Relaxed structures: Ta3TiC2Ge2

In Ta3TiC2Ge2, every Ge atom was replaced by Si or Pb. Each began in the structure of Ta3TiC2Ge2, and the atoms and the lattice relaxed within its symmetry.

Ta3TiC2Ge2 (P3m1), relaxed in HSE06 (our DFT code):
{"group": "P3m1", "cell": {"a": 3.178, "c": 12.656}, "sites": [["C", "1c", "2/3", "1/3", 0.4097], ["C", "1c", "2/3", "1/3", 0.9129], ["Ge", "1a", 0, 0, 0.6604], ["Ge", "1b", "1/3", "2/3", 0.1561], ["Ta", "1a", 0, 0, 0.3173], ["Ta", "1b", "1/3", "2/3", 0.5025], ["Ta", "1b", "1/3", "2/3", 0.8189], ["Ti", "1a", 0, 0, 0.9994]]}

Ta3TiC2Ge2 (P3m1), relaxed in HSEsol (our DFT code):
{"group": "P3m1", "cell": {"a": 3.157, "c": 12.581}, "sites": [["C", "1c", "2/3", "1/3", 0.4096], ["C", "1c", "2/3", "1/3", 0.9132], ["Ge", "1a", 0, 0, 0.6605], ["Ge", "1b", "1/3", "2/3", 0.1558], ["Ta", "1a", 0, 0, 0.3168], ["Ta", "1b", "1/3", "2/3", 0.5027], ["Ta", "1b", "1/3", "2/3", 0.8188], ["Ti", "1a", 0, 0, 0.9998]]}

Ta3TiC2Si2 (P3m1), relaxed in PBEsol (our DFT code):
{"group": "P3m1", "cell": {"a": 3.125, "c": 12.555}, "sites": [["C", "1c", "2/3", "1/3", 0.4097], ["C", "1c", "2/3", "1/3", 0.9127], ["Si", "1a", 0, 0, 0.6605], ["Si", "1b", "1/3", "2/3", 0.1561], ["Ta", "1a", 0, 0, 0.3135], ["Ta", "1b", "1/3", "2/3", 0.5062], ["Ta", "1b", "1/3", "2/3", 0.8151], ["Ti", "1a", 0, 0, 0.0034]]}

Ta3TiC2Si2 (P3m1), relaxed in rMS-RPBEl (VASP):
{"group": "P3m1", "cell": {"a": 3.139, "c": 12.646}, "sites": [["C", "1c", "2/3", "1/3", 0.4099], ["C", "1c", "2/3", "1/3", 0.912], ["Si", "1a", 0, 0, 0.66], ["Si", "1b", "1/3", "2/3", 0.1571], ["Ta", "1a", 0, 0, 0.3141], ["Ta", "1b", "1/3", "2/3", 0.506], ["Ta", "1b", "1/3", "2/3", 0.8144], ["Ti", "1a", 0, 0, 0.0037]]}

Ta3TiC2Si2 (P3m1), relaxed in r2SCAN+SOC (our DFT code):
{"group": "P3m1", "cell": {"a": 3.157, "c": 12.492}, "sites": [["C", "1c", "2/3", "1/3", 0.41], ["C", "1c", "2/3", "1/3", 0.9119], ["Si", "1a", 0, 0, 0.6602], ["Si", "1b", "1/3", "2/3", 0.1569], ["Ta", "1a", 0, 0, 0.3136], ["Ta", "1b", "1/3", "2/3", 0.5073], ["Ta", "1b", "1/3", "2/3", 0.8135], ["Ti", "1a", 0, 0, 0.0038]]}

Ta3TiC2Si2 (P3m1), relaxed in HSEsol (our DFT code):
{"group": "P3m1", "cell": {"a": 3.123, "c": 12.449}, "sites": [["C", "1c", "2/3", "1/3", 0.4097], ["C", "1c", "2/3", "1/3", 0.9131], ["Si", "1a", 0, 0, 0.6604], ["Si", "1b", "1/3", "2/3", 0.1559], ["Ta", "1a", 0, 0, 0.3134], ["Ta", "1b", "1/3", "2/3", 0.5062], ["Ta", "1b", "1/3", "2/3", 0.8148], ["Ti", "1a", 0, 0, 0.0037]]}

Ta3TiC2Pb2 (P3m1), relaxed in PBEsol (our DFT code):
{"group": "P3m1", "cell": {"a": 3.254, "c": 13.809}, "sites": [["C", "1c", "2/3", "1/3", 0.4092], ["C", "1c", "2/3", "1/3", 0.9126], ["Pb", "1a", 0, 0, 0.6612], ["Pb", "1b", "1/3", "2/3", 0.1558], ["Ta", "1a", 0, 0, 0.3283], ["Ta", "1b", "1/3", "2/3", 0.49], ["Ta", "1b", "1/3", "2/3", 0.8335], ["Ti", "1a", 0, 0, 0.9866]]}

Ta3TiC2Pb2 (P3m1), relaxed in rMS-RPBEl (VASP):
{"group": "P3m1", "cell": {"a": 3.276, "c": 13.875}, "sites": [["C", "1c", "2/3", "1/3", 0.4091], ["C", "1c", "2/3", "1/3", 0.9119], ["Pb", "1a", 0, 0, 0.6608], ["Pb", "1b", "1/3", "2/3", 0.1567], ["Ta", "1a", 0, 0, 0.3289], ["Ta", "1b", "1/3", "2/3", 0.4893], ["Ta", "1b", "1/3", "2/3", 0.8334], ["Ti", "1a", 0, 0, 0.987]]}

Ta3TiC2Pb2 (P3m1), relaxed in r2SCAN+SOC (our DFT code):
{"group": "P3m1", "cell": {"a": 3.29, "c": 13.751}, "sites": [["C", "1c", "2/3", "1/3", 0.4094], ["C", "1c", "2/3", "1/3", 0.9119], ["Pb", "1a", 0, 0, 0.6609], ["Pb", "1b", "1/3", "2/3", 0.1567], ["Ta", "1a", 0, 0, 0.3294], ["Ta", "1b", "1/3", "2/3", 0.4894], ["Ta", "1b", "1/3", "2/3", 0.8335], ["Ti", "1a", 0, 0, 0.986]]}

Ta3TiC2Pb2 (P3m1), relaxed in HSE06 (our DFT code):
{"group": "P3m1", "cell": {"a": 3.273, "c": 13.802}, "sites": [["C", "1c", "2/3", "1/3", 0.4092], ["C", "1c", "2/3", "1/3", 0.9125], ["Pb", "1a", 0, 0, 0.6611], ["Pb", "1b", "1/3", "2/3", 0.1563], ["Ta", "1a", 0, 0, 0.3288], ["Ta", "1b", "1/3", "2/3", 0.4895], ["Ta", "1b", "1/3", "2/3", 0.8344], ["Ti", "1a", 0, 0, 0.9854]]}

Ta3TiC2Pb2 (P3m1), relaxed in HSEsol (our DFT code):
{"group": "P3m1", "cell": {"a": 3.251, "c": 13.685}, "sites": [["C", "1c", "2/3", "1/3", 0.4091], ["C", "1c", "2/3", "1/3", 0.9127], ["Pb", "1a", 0, 0, 0.6613], ["Pb", "1b", "1/3", "2/3", 0.1559], ["Ta", "1a", 0, 0, 0.3282], ["Ta", "1b", "1/3", "2/3", 0.4899], ["Ta", "1b", "1/3", "2/3", 0.834], ["Ti", "1a", 0, 0, 0.986]]}

Ta3TiC2Pb2 (P3m1), held on the lattice of Ta3TiC2Ge2, relaxed in r2SCAN (our DFT code):
{"group": "P3m1", "cell": {"a": 3.195, "c": 12.61}, "sites": [["C", "1c", "2/3", "1/3", 0.4081], ["C", "1c", "2/3", "1/3", 0.9151], ["Pb", "1a", 0, 0, 0.6618], ["Pb", "1b", "1/3", "2/3", 0.1532], ["Ta", "1a", 0, 0, 0.3234], ["Ta", "1b", "1/3", "2/3", 0.4931], ["Ta", "1b", "1/3", "2/3", 0.8305], ["Ti", "1a", 0, 0, 0.992]]}

Ta3TiC2Pb2 (P3m1), held on the lattice of Ta3TiC2Ge2, relaxed in PBEsol (our DFT code):
{"group": "P3m1", "cell": {"a": 3.16, "c": 12.674}, "sites": [["C", "1c", "2/3", "1/3", 0.408], ["C", "1c", "2/3", "1/3", 0.9157], ["Pb", "1a", 0, 0, 0.662], ["Pb", "1b", "1/3", "2/3", 0.1526], ["Ta", "1a", 0, 0, 0.3226], ["Ta", "1b", "1/3", "2/3", 0.4934], ["Ta", "1b", "1/3", "2/3", 0.8306], ["Ti", "1a", 0, 0, 0.9922]]}

Ta3TiC2Pb2 (P3m1), held on the lattice of Ta3TiC2Ge2, relaxed in rMS-RPBEl (VASP):
{"group": "P3m1", "cell": {"a": 3.176, "c": 12.748}, "sites": [["C", "1c", "2/3", "1/3", 0.4081], ["C", "1c", "2/3", "1/3", 0.915], ["Pb", "1a", 0, 0, 0.6616], ["Pb", "1b", "1/3", "2/3", 0.1536], ["Ta", "1a", 0, 0, 0.3232], ["Ta", "1b", "1/3", "2/3", 0.4932], ["Ta", "1b", "1/3", "2/3", 0.8301], ["Ti", "1a", 0, 0, 0.9925]]}

Ta3TiC2Pb2 (P3m1), held on the lattice of Ta3TiC2Ge2, relaxed in r2SCAN+SOC (our DFT code):
{"group": "P3m1", "cell": {"a": 3.193, "c": 12.611}, "sites": [["C", "1c", "2/3", "1/3", 0.4081], ["C", "1c", "2/3", "1/3", 0.915], ["Pb", "1a", 0, 0, 0.6617], ["Pb", "1b", "1/3", "2/3", 0.1534], ["Ta", "1a", 0, 0, 0.3233], ["Ta", "1b", "1/3", "2/3", 0.4933], ["Ta", "1b", "1/3", "2/3", 0.8302], ["Ti", "1a", 0, 0, 0.9922]]}

Ta3TiC2Pb2 (P3m1), held on the lattice of Ta3TiC2Ge2, relaxed in HSEsol (our DFT code):
{"group": "P3m1", "cell": {"a": 3.157, "c": 12.581}, "sites": [["C", "1c", "2/3", "1/3", 0.408], ["C", "1c", "2/3", "1/3", 0.9158], ["Pb", "1a", 0, 0, 0.6621], ["Pb", "1b", "1/3", "2/3", 0.1526], ["Ta", "1a", 0, 0, 0.3227], ["Ta", "1b", "1/3", "2/3", 0.4936], ["Ta", "1b", "1/3", "2/3", 0.8308], ["Ti", "1a", 0, 0, 0.9917]]}
